BaK2SnS2Se2 (C2)

This crystal was derived from BaAg2SnS2Se2 (C2) by replacing Ag by K.

Our DFT code relaxed the cell in PBEsol, with our DFT code's soft PAW datasets, plane waves to 420 eV, Gaussian smearing of 0.1 eV. That geometry also served for the hybrid HSE06 (VASP). A copy was also relaxed with the machine-learned potential PET-OMAD-S.

Computing times, on virtual CPUs of a shared AMD EPYC server
Method | k-points | One run
PBEsol (our DFT code) | 7×7×7 | 4 min on 1 CPU
r2SCAN (our DFT code) | 7×7×7 | 2.6 min on 1 CPU
HSE06 (VASP) | 4×4×4 | not given
PET-OMAD-S | n/a | under 1 s on 1 CPU
One run is the wall time to compute the 8-atom cell from scratch, at fixed geometry with those k-points, plus any analysis of its bands, orbitals and charges, which differs between methods.

The cell's proportions changed by 31% as it relaxed. A machine-learned potential finds that this structure, once disturbed, distorts and gains at least 43 meV per atom. The formation energy's elemental references include the S8 molecule.

The crystal is monoclinic (C2). Its primitive cell in JSON:
{"lattice_angstrom": [[2.7637, -6.8379, -0.6624], [7.3752, -0.0375, -0.6624], [-4.7607, 3.2284, 5.8865]], "species": ["S", "S", "Se", "Se", "K", "K", "Sn", "Ba"], "fractional": [[0.0409, 0.3733, 0.8651], [0.6267, 0.9591, 0.1349], [0.3339, 0.9851, 0.4696], [0.0149, 0.6661, 0.5304], [0.2435, 0.2415, 0.2244], [0.7585, 0.7565, 0.7756], [0.0063, 0.9937, 0.5], [0.4679, 0.5321, 0.0]]}

Property | PBEsol | HSE06 | PET-OMAD-S
Band gap (eV) | 1.99 | 3.05 | n/a
Formation energy (eV/atom) | −1.149 | n/a | −1.139
Volume per atom (Å³) | 33.12 | n/a | 33.14
Highest TO phonon at Γ (cm⁻¹) | 339 | n/a | 338

In PBEsol the gap is direct; the valence edge is mainly Se p and S p.

At 0 K, PBEsol finds it unstable, with imaginary vibration at the zone centre (down to 35i cm⁻¹).